Computed properties of Na2InGa (F-43m)

The starting structure is that of LiIn (Fd-3m), with Li replaced by Na and half of the In replaced by Ga in one ordered arrangement.

How was it computed?
VASP relaxed the cell in PBEsol, with PBE PAW potentials (Na_pv, Ga_d, In_d), a 450 eV cutoff, Gaussian smearing of 0.1 eV. A copy was also relaxed with the machine-learned potential SevenNet-l3i5, r2SCAN (VASP) and PBEsol+D3(BJ) (GPAW).

Computing times, on virtual CPUs of a shared server
Method | k-points | One run
PBEsol (VASP) | 9×9×9 | not given
PBEsol+D3(BJ) (GPAW) | 9×9×9 | 59 s on 2 CPUs
r2SCAN (VASP) | 9×9×9 | not given
SevenNet-l3i5 | n/a | under 1 s on 1 CPU
One run is the wall time to compute the 4-atom cell from scratch, at fixed geometry with those k-points, plus any analysis of its bands, orbitals and charges, which differs between methods.

The density of states is a broadened average over interpolated bands, and can be 20% or more from the value at the Fermi level itself. The Fermi velocity is from interpolated bands, which at times puts it 10 to 20% too low.

What does the calculation predict?
Property | PBEsol | SevenNet-l3i5 | r2SCAN | PBEsol+D3(BJ)
Formation energy (eV/atom) | −0.092 | −0.109 | −0.175 | −0.146
Volume per atom (Å³) | 22.17 | 23.76 | 22.02 | 20.60
Bulk modulus (GPa) | 28 | 21 | n/a | n/a
Density of states at E_F (states/eV per atom) | 0.22 | n/a | 0.14 | 0.18
Shear modulus (GPa) | 14 | 5 | n/a | n/a
Debye temperature from elasticity (K) | 210 | 130 | n/a | n/a
Highest phonon at Γ (cm⁻¹) | 185 | 163 | n/a | n/a
Mean Fermi velocity (10⁵ m/s) | 7.6 | n/a | n/a | 7.3

It has no band gap in PBEsol.

What is known of its stability?
At 0 K, PBEsol finds no imaginary vibration at the zone centre.

Where are the atoms?
{"space_group": "F-43m (No. 216)", "abc_angstrom": [7.079, 7.079, 7.079], "angles": [90, 90, 90], "sites": [["Na", "4b", 0, 0, 0.5], ["Na", "4d", 0.25, 0.25, 0.75], ["Ga", "4c", 0.25, 0.25, 0.25], ["In", "4a", 0, 0, 0]]}